Magnetic moments of Fe3Ni8Si5 (Pm-3m)

The starting structure is that of Fe11Si5 (Pm-3m), with the Fe on one of its sites replaced by Ni.

VASP relaxed the atoms and the lattice in PBE, with PBE PAW potentials (Si, Fe_pv, Ni_pv), a 520 eV cutoff, Gaussian smearing of 0.1 eV and 5×5×5 k-points along the computed cell's own vectors. The spins are collinear and spin–orbit coupling is left out, so no moment has an orbital part. An atom's moment is the part within a sphere round it, so the atoms' moments needn't add up to the cell's. In a test, such moments on V to Ni lay typically 0.2 to 0.4 μB from measured ordered moments. In a test, a search of spin orders like the one below ended with antiparallel spins for three in four known antiferromagnets, and with parallel ones for seven in eight ferromagnets.

Computing times, on virtual CPUs of a shared Intel Xeon server
Method | k-points | Work | Runs | Total CPU time
PBE (VASP) | 5×5×5 | 1 cell of 16 atoms, relaxed | 3 | 18 min
A total includes any relaxation, mostly from another method's geometry, and further runs for band edges, spin states, other properties or references, whose cells and meshes can differ.

The PBE formation energy is against the pure elements, each relaxed by the same method, and has no fitted corrections. In a test on known compounds, such values lay typically 0.05 eV per atom from measured enthalpies, and over 0.18 in one case of ten. It doesn't show whether the crystal is stable against other compounds.

The crystal is cubic (Pm-3m). Its 16-atom cell in extended XYZ format, in Å:
16
Lattice="5.6364 0 0 0 5.6364 0 0 0 5.6364" pbc="T T T"
Si 2.818 2.818 2.818
Si 0 2.818 2.818
Si 2.818 0 2.818
Si 2.818 2.818 0
Si 0 0 0
Fe 2.818 0 0
Fe 0 0 2.818
Fe 0 2.818 0
Ni 1.458 4.178 4.178
Ni 4.178 1.458 4.178
Ni 4.178 4.178 4.178
Ni 4.178 4.178 1.458
Ni 4.178 1.458 1.458
Ni 1.458 1.458 4.178
Ni 1.458 4.178 1.458
Ni 1.458 1.458 1.458

Spin moments in μB, in the same order of atoms:
PBE: 0.00 −0.02 −0.02 −0.02 −0.01 2.67 2.67 2.67 0.09 0.09 0.09 0.09 0.09 0.09 0.09 0.09

Net spin moment of the 16-atom cell: PBE gives 8.66 μB
Formation energy: PBE gives −0.310 eV/atom
Volume: PBE gives 11.19 Å³ per atom

In PBE the state given has parallel spins, and no gap or one of under 0.1 eV. Its spins started with sizes of 3 μB on Fe and 1.5 μB on Ni. The crystal was first relaxed from a start with parallel spins, and one other pattern of signs was then tried at that geometry. The first state is the one given. The other had antiparallel spins that don't cancel, with a net moment of 3.09 μB for this cell, and lay 27 meV per atom of Fe above it. An order that wasn't tried may lie lower. The relaxation kept the symmetry of the atoms and their starting spins. Any distortions of under 0.02 Å were then averaged out.